Relaxed structures: Ta2NbC3

In Ta2NbC3, one C atom in 15 (next to 4 Nb and 2 Ta) was replaced by B or N. All runs used one cell of 30 atoms, in which the atoms and the lattice relaxed.

B substituting for C (next to 4 Nb and 2 Ta) in Ta2NbC3 (I4/mmm), 1 in 15, relaxed in PBE (VASP):
{"group": "I4/m", "cell": {"a": 7.089, "c": 13.492}, "sites": [["B", "2a", 0, 0, 0], ["C", "4e", 0, 0, 0.3328], ["C", "8h", 0.1, 0.701, 0.5], ["C", "16i", 0.1005, 0.6995, 0.1685], ["Nb", "2b", 0, 0, 0.5], ["Nb", "8h", 0.0991, 0.699, 0], ["Ta", "4e", 0, 0, 0.1667], ["Ta", "16i", 0.1007, 0.6992, 0.336]]}

N substituting for C (next to 4 Nb and 2 Ta) in Ta2NbC3 (I4/mmm), 1 in 15, relaxed in PBE (VASP):
{"group": "I4/m", "cell": {"a": 7.078, "c": 13.44}, "sites": [["C", "4e", 0, 0, 0.3314], ["C", "8h", 0.1013, 0.6985, 0.5], ["C", "16i", 0.1, 0.7006, 0.1679], ["N", "2a", 0, 0, 0], ["Nb", "2b", 0, 0, 0.5], ["Nb", "8h", 0.1061, 0.6936, 0], ["Ta", "4e", 0, 0, 0.1673], ["Ta", "16i", 0.1008, 0.6991, 0.3355]]}
